Relaxed structures: MoWSe3Te

In MoWSe3Te, one Se atom in 18 (site 4 of 6) was replaced by As or Bi. All runs used one cell of 36 atoms, in which the atoms and the lattice relaxed.

MoWSe3Te (P3m1), relaxed in PBE+D3(BJ) (GPAW):
{"group": "P3m1", "cell": {"a": 3.328, "c": 25.944}, "sites": [["Mo", "1b", "1/3", "2/3", 0.3701], ["Mo", "1c", "2/3", "1/3", 0.6266], ["Se", "1b", "1/3", "2/3", 0.063], ["Se", "1b", "1/3", "2/3", 0.1915], ["Se", "1b", "1/3", "2/3", 0.5629], ["Se", "1b", "1/3", "2/3", 0.6905], ["Se", "1c", "2/3", "1/3", 0.3069], ["Se", "1c", "2/3", "1/3", 0.8058], ["Te", "1c", "2/3", "1/3", 0.4431], ["Te", "1c", "2/3", "1/3", 0.9429], ["W", "1b", "1/3", "2/3", 0.8695], ["W", "1c", "2/3", "1/3", 0.1272]]}

As substituting for Se (site 4 of 6) in MoWSe3Te (P3m1), 1 in 18, relaxed in PBE+D3(BJ) (GPAW):
{"group": "P31m", "cell": {"a": 5.772, "c": 25.763}, "sites": [["As", "1a", 0, 0, 0.8038], ["Mo", "1a", 0, 0, 0.6283], ["Mo", "2b", "1/3", "2/3", 0.6288], ["Mo", "3c", 0, 0.3333, 0.3707], ["Se", "1a", 0, 0, 0.3072], ["Se", "2b", "1/3", "2/3", 0.3072], ["Se", "2b", "1/3", "2/3", 0.8038], ["Se", "3c", 0, 0.3312, 0.6928], ["Se", "3c", 0, 0.3332, 0.062], ["Se", "3c", 0, 0.3334, 0.1913], ["Se", "3c", 0, 0.334, 0.5644], ["Te", "1a", 0, 0, 0.4441], ["Te", "1a", 0, 0, 0.9405], ["Te", "2b", "1/3", "2/3", 0.4441], ["Te", "2b", "1/3", "2/3", 0.9417], ["W", "1a", 0, 0, 0.1267], ["W", "2b", "1/3", "2/3", 0.1266], ["W", "3c", 0, 0.3342, 0.8671]]}

Bi substituting for Se (site 4 of 6) in MoWSe3Te (P3m1), 1 in 18, relaxed in PBE+D3(BJ) (GPAW):
{"group": "P31m", "cell": {"a": 5.76, "c": 26.257}, "sites": [["Bi", "1a", 0, 0, 0.7948], ["Mo", "1a", 0, 0, 0.6233], ["Mo", "2b", "1/3", "2/3", 0.6227], ["Mo", "3c", 0, 0.3334, 0.3693], ["Se", "1a", 0, 0, 0.3069], ["Se", "2b", "1/3", "2/3", 0.3069], ["Se", "2b", "1/3", "2/3", 0.8099], ["Se", "3c", 0, 0.3326, 0.5598], ["Se", "3c", 0, 0.3328, 0.0657], ["Se", "3c", 0, 0.3335, 0.1927], ["Se", "3c", 0, 0.3351, 0.6862], ["Te", "1a", 0, 0, 0.4414], ["Te", "1a", 0, 0, 0.944], ["Te", "2b", "1/3", "2/3", 0.4415], ["Te", "2b", "1/3", "2/3", 0.9482], ["W", "1a", 0, 0, 0.1292], ["W", "2b", "1/3", "2/3", 0.1291], ["W", "3c", 0, 0.3437, 0.8743]]}
